CdSrCrBiSe6 (F-43m)

CdSrCrBiSe6 was modelled from BaSrCrBiO6 (F-43m) by replacing O by Se, then replacing Ba by Cd.

How was it computed?
PBE: plane-wave DFT (VASP), gave the structure
SevenNet-l3i5: machine-learned potential, relaxed for itself

Computing times, on virtual CPUs of a shared server
Method | k-points | One run
PBE (VASP) | 5×5×5 | 4.4 min on 2 CPUs
SevenNet-l3i5 | n/a | under 1 s on 1 CPU
One run is the wall time to compute the 10-atom cell from scratch, at fixed geometry with those k-points, plus any analysis of its bands, orbitals and charges, which differs between methods.

A machine-learned potential finds that this structure, once disturbed, distorts and gains at least 373 meV per atom. The density of states is a broadened average over interpolated bands, and can be 20% or more from the value at the Fermi level itself. The spins were started parallel, and another order may lie lower.

Where are the atoms?
The crystal is cubic (F-43m). Its primitive cell in extended XYZ format, in Å:
10
Lattice="0 5.218 5.218 5.218 0 5.218 5.218 5.218 0" pbc="T T T"
Se 2.784 5.218 5.218
Se 7.652 5.218 5.218
Se 5.218 2.784 5.218
Se 5.218 7.652 5.218
Se 5.218 5.218 2.784
Se 5.218 5.218 7.652
Cr 5.218 5.218 5.218
Sr 2.609 2.609 2.609
Cd 7.827 7.827 7.827
Bi 0 0 0

What does the calculation predict?
Property | PBE | SevenNet-l3i5
Formation energy (eV/atom) | −0.227 | −0.298
Spin moment per atom (μB) | 0.26 | n/a
Volume per atom (Å³) | 28.41 | 28.48
Density of states at E_F (states/eV per atom) | 0.95 | n/a

It has no band gap in PBE, and the states at the Fermi level are mainly Se p and Cr d.

What is known of its stability?
At 0 K, SevenNet-l3i5 finds it unstable, with imaginary vibration at the zone centre (down to 92i cm⁻¹).